Relaxed structures: SrPt2In2

The amount of La in SrPt2In2 was varied, by putting it in place of one Sr atom in cells of 40 and 20 atoms. In each cell the atoms and the lattice relaxed.

SrPt2In2 (P21/m), relaxed in PBEsol:
{"group": "P2_1/m", "cell": {"a": 4.859, "b": 4.557, "c": 10.405, "beta": 94.18}, "sites": [["In", "2e", 0.2443, 0.25, 0.4933], ["In", "2e", 0.3208, 0.75, 0.8861], ["Pt", "2e", 0.166, 0.25, 0.0049], ["Pt", "2e", 0.2756, 0.75, 0.6308], ["Sr", "2e", 0.2224, 0.75, 0.2422]]}

SrPt2In2 (P21/m), relaxed in r2SCAN+D3(BJ)-ATM:
{"group": "P2_1/m", "cell": {"a": 4.862, "b": 4.589, "c": 10.418, "beta": 93.91}, "sites": [["In", "2e", 0.2447, 0.25, 0.4943], ["In", "2e", 0.3179, 0.75, 0.886], ["Pt", "2e", 0.1696, 0.25, 0.004], ["Pt", "2e", 0.2741, 0.75, 0.6306], ["Sr", "2e", 0.2241, 0.75, 0.2421]]}

SrPt2In2 (P21/m), relaxed in HSE06:
{"group": "P2_1/m", "cell": {"a": 4.895, "b": 4.651, "c": 10.364, "beta": 93.91}, "sites": [["In", "2e", 0.2441, 0.25, 0.495], ["In", "2e", 0.3139, 0.75, 0.8872], ["Pt", "2e", 0.1715, 0.25, 0.0035], ["Pt", "2e", 0.2748, 0.75, 0.6288], ["Sr", "2e", 0.2278, 0.75, 0.2408]]}

La substituting for Sr in SrPt2In2 (P21/m), 12.5% La, relaxed in r2SCAN:
40
Lattice="9.7584 0 -0.0332 4.8792 -9.2263 -0.0166 -4.1403 0 -10.3794" pbc="T T T"
Pt 6.429 -8.079 -10.385
Pt -0.065 -5.766 -10.362
Pt 6.429 -3.454 -10.385
Pt 1.557 -8.057 -10.317
Pt 1.557 -3.476 -10.317
In 3.993 -8.083 -9.23
In 8.84 -8.094 -9.242
In 3.993 -3.45 -9.23
In -0.918 -3.439 -9.208
La 1.639 -5.766 -7.945
Sr 6.537 -5.766 -7.896
Sr 1.646 -1.169 -7.876
Sr 6.525 -1.137 -7.892
Pt 8.897 -8.062 -6.584
Pt 3.98 -8.047 -6.575
Pt 3.98 -3.485 -6.575
Pt 8.897 -3.471 -6.584
In 6.445 -8.08 -5.282
In 11.328 -8.055 -5.283
In 6.445 -3.453 -5.282
In 4.053 -5.766 -5.152
In 8.95 -5.766 -5.178
In 1.569 -3.478 -5.25
In 4.049 -1.161 -5.185
In -0.831 -1.146 -5.169
Pt 6.511 -5.766 -3.878
Pt 1.618 -1.162 -3.853
Pt 6.497 -1.144 -3.869
Pt 1.633 -5.766 -3.813
Sr 8.851 -8.077 -2.562
Sr 8.851 -3.456 -2.562
Sr 3.958 -8.081 -2.526
Sr 3.958 -3.452 -2.526
In 6.508 -5.766 -1.219
In 11.396 -5.766 -1.187
In 6.518 -1.17 -1.199
In 1.639 -1.136 -1.183
Pt 8.927 -5.766 -0.064
Pt 4.068 -1.161 -0.06
Pt 8.947 -1.145 -0.077

La substituting for Sr in SrPt2In2 (P21/m), 12.5% La, relaxed in PBEsol:
40
Lattice="9.7171 0 -0.0648 4.8585 -9.1186 -0.0324 -4.0889 0 -10.3227" pbc="T T T"
Pt 6.423 -7.986 -10.359
Pt 6.423 -3.412 -10.359
Pt 1.57 -7.962 -10.267
Pt -0.019 -5.699 -10.323
Pt 1.57 -3.436 -10.267
In 3.998 -7.989 -9.205
In 8.822 -8 -9.227
In -0.895 -3.399 -9.162
In 3.998 -3.409 -9.205
La 1.67 -5.699 -7.911
Sr 6.531 -5.699 -7.882
Sr 6.519 -1.123 -7.876
Sr 1.661 -1.157 -7.844
Pt 8.87 -7.97 -6.589
Pt 3.974 -7.947 -6.569
Pt 3.974 -3.451 -6.569
Pt 8.87 -3.428 -6.589
In 6.432 -7.984 -5.296
In 11.295 -7.96 -5.314
In 6.432 -3.415 -5.296
In 8.93 -5.699 -5.173
In 1.578 -3.438 -5.249
In 4.045 -1.152 -5.164
In 4.054 -5.699 -5.122
In -0.814 -1.128 -5.132
Pt 6.506 -5.699 -3.873
Pt 6.485 -1.132 -3.871
Pt 1.646 -5.699 -3.799
Pt 1.627 -1.148 -3.838
Sr 8.828 -7.982 -2.587
Sr 8.828 -3.416 -2.587
Sr 3.951 -7.987 -2.528
Sr 3.951 -3.412 -2.528
In 6.495 -5.699 -1.232
In 11.366 -5.699 -1.223
In 6.506 -1.161 -1.219
In 1.648 -1.118 -1.187
Pt 8.908 -5.699 -0.101
Pt 4.067 -1.15 -0.081
Pt 8.925 -1.13 -0.113

La substituting for Sr in SrPt2In2 (P21/m), 12.5% La, relaxed in r2SCAN+D3(BJ)-ATM:
40
Lattice="9.7256 0 -0.0273 4.8628 -9.1933 -0.0136 -4.1325 0 -10.3401" pbc="T T T"
Pt 6.402 -8.05 -10.339
Pt 1.548 -8.028 -10.275
Pt -0.075 -5.746 -10.326
Pt 1.548 -3.464 -10.275
Pt 6.402 -3.441 -10.339
In 3.973 -8.055 -9.188
In 8.803 -8.064 -9.199
In -0.922 -3.428 -9.171
In 3.973 -3.436 -9.188
La 1.628 -5.746 -7.906
Sr 6.51 -5.746 -7.857
Sr 6.499 -1.133 -7.855
Sr 1.636 -1.165 -7.841
Pt 8.866 -8.033 -6.555
Pt 8.866 -3.459 -6.555
Pt 3.966 -8.018 -6.546
Pt 3.966 -3.473 -6.546
In 6.422 -8.052 -5.259
In 11.288 -8.026 -5.256
In 6.422 -3.44 -5.259
In 1.562 -3.465 -5.228
In 4.032 -1.156 -5.161
In 4.036 -5.746 -5.125
In 8.916 -5.746 -5.15
In -0.831 -1.142 -5.147
Pt 6.485 -5.746 -3.858
Pt 1.623 -5.746 -3.795
Pt 1.608 -1.158 -3.834
Pt 6.471 -1.14 -3.848
Sr 3.943 -8.052 -2.516
Sr 8.819 -8.048 -2.549
Sr 3.943 -3.44 -2.516
Sr 8.819 -3.443 -2.549
In 6.486 -5.746 -1.213
In 11.358 -5.746 -1.177
In 6.497 -1.166 -1.192
In 1.634 -1.132 -1.179
Pt 8.895 -5.746 -0.058
Pt 4.054 -1.158 -0.058
Pt 8.916 -1.14 -0.072

La substituting for Sr in SrPt2In2 (P21/m), 12.5% La, relaxed in HSE06:
40
Lattice="9.8047 0 -0.0154 4.9023 -9.3234 -0.0077 -4.1785 0 -10.2689" pbc="T T T"
Pt 6.453 -8.171 -10.253
Pt -0.098 -5.827 -10.255
Pt 6.453 -3.483 -10.253
Pt 1.557 -8.127 -10.192
Pt 1.557 -3.527 -10.192
In 4.013 -8.177 -9.134
In 8.882 -8.169 -9.128
In -0.923 -3.485 -9.113
In 4.013 -3.477 -9.134
La 1.672 -5.827 -7.888
Sr 6.561 -5.827 -7.803
Sr 1.656 -1.184 -7.797
Sr 6.559 -1.146 -7.804
Pt 8.923 -8.155 -6.469
Pt 3.992 -8.133 -6.475
Pt 3.992 -3.521 -6.475
Pt 8.923 -3.5 -6.469
In 6.462 -8.174 -5.205
In 11.37 -8.134 -5.209
In 1.565 -3.521 -5.194
In 6.462 -3.48 -5.205
In 4.067 -5.827 -5.093
In 8.997 -5.827 -5.119
In -0.842 -1.154 -5.109
In 4.06 -1.177 -5.117
Pt 6.544 -5.827 -3.86
Pt 1.638 -5.827 -3.781
Pt 1.617 -1.186 -3.821
Pt 6.519 -1.144 -3.829
Sr 3.946 -8.162 -2.471
Sr 8.877 -8.163 -2.504
Sr 3.946 -3.492 -2.471
Sr 8.877 -3.491 -2.504
In 6.518 -5.827 -1.201
In 6.531 -1.192 -1.154
In 11.42 -5.827 -1.132
In 1.629 -1.139 -1.146
Pt 8.98 -1.145 -0.058
Pt 8.947 -5.827 -0.043
Pt 4.077 -1.186 -0.05

La substituting for Sr in SrPt2In2 (P21/m), 25% La, relaxed in r2SCAN:
20
Lattice="-4.8974 4.6112 0.0238 -4.8974 -4.6112 0.0238 4.1386 0 10.32" pbc="T T T"
Pt -5.693 -1.153 0.04
Pt -4.087 -3.445 0.102
Pt -4.087 1.139 0.102
In -1.659 1.133 1.175
In -6.556 1.172 1.199
La -4.013 -1.153 2.466
Sr -3.977 3.458 2.538
Pt -1.649 1.147 3.822
Pt -6.546 1.158 3.845
In -4.085 -3.439 5.12
In -4.085 1.133 5.12
In -6.449 -1.153 5.235
In -1.578 -1.153 5.217
Pt 0.892 -1.153 6.481
Pt -3.995 -1.153 6.572
Sr -1.673 -3.469 7.837
Sr -1.673 1.164 7.837
In 0.89 -1.153 9.145
In -3.999 -1.153 9.235
Pt -1.574 3.458 10.294

La substituting for Sr in SrPt2In2 (P21/m), 25% La, relaxed in PBEsol:
20
Lattice="-4.8799 4.5665 0.0417 -4.8799 -4.5665 0.0417 4.0858 0 10.2303" pbc="T T T"
Pt -5.657 -1.142 0.05
Pt -4.084 -3.412 0.125
Pt -4.084 1.129 0.125
In -1.662 1.126 1.172
In -6.542 1.157 1.214
La -3.987 -1.142 2.461
Sr -3.973 3.425 2.538
Pt -1.679 1.13 3.799
Pt -6.559 1.153 3.84
In -4.1 -3.405 5.084
In -4.1 1.121 5.084
In -6.442 -1.142 5.226
In -1.589 -1.142 5.206
Pt 0.881 -1.142 6.432
Pt -3.997 -1.142 6.539
Sr -1.699 -3.439 7.786
Sr -1.699 1.156 7.786
In 0.863 -1.142 9.078
In -4.008 -1.142 9.183
Pt -1.589 3.425 10.222

La substituting for Sr in SrPt2In2 (P21/m), 25% La, relaxed in r2SCAN+D3(BJ)-ATM:
20
Lattice="-4.8827 4.5951 0.0198 -4.8827 -4.5951 0.0198 4.1345 0 10.2793" pbc="T T T"
Pt -5.677 -1.149 0.031
Pt -4.075 -3.434 0.098
Pt -4.075 1.136 0.098
In -1.656 1.13 1.169
In -6.539 1.167 1.188
La -3.999 -1.149 2.458
Sr -3.965 3.446 2.526
Pt -1.64 1.143 3.803
Pt -6.523 1.154 3.823
In -4.07 -3.427 5.093
In -4.07 1.13 5.093
In -6.424 -1.149 5.21
In -1.567 -1.149 5.197
Pt -3.978 -1.149 6.542
Pt 0.895 -1.149 6.456
Sr -1.662 -3.457 7.8
Sr -1.662 1.16 7.8
In 0.897 -1.149 9.106
In -3.977 -1.149 9.191
Pt -1.561 3.446 10.248

La substituting for Sr in SrPt2In2 (P21/m), 25% La, relaxed in HSE06:
20
Lattice="-4.9215 4.6368 0.0197 -4.9215 -4.6368 0.0197 4.1673 0 10.243" pbc="T T T"
Pt -4.103 -3.457 0.109
Pt -4.103 1.138 0.109
In -1.658 1.147 1.155
In -6.579 1.172 1.175
La -4.015 -1.159 2.427
Sr -3.995 3.478 2.512
Pt -6.575 1.164 3.822
Pt -1.653 1.154 3.803
In -4.103 -3.451 5.067
In -4.103 1.133 5.067
In -6.463 -1.159 5.189
In -1.581 -1.159 5.176
Pt 0.908 -1.159 6.406
Pt -4.003 -1.159 6.518
Sr -1.686 -3.487 7.786
Sr -1.686 1.169 7.786
In 0.891 -1.159 9.076
In -4.029 -1.159 9.184
Pt -1.587 3.478 10.215
Pt -1.559 -1.159 10.263
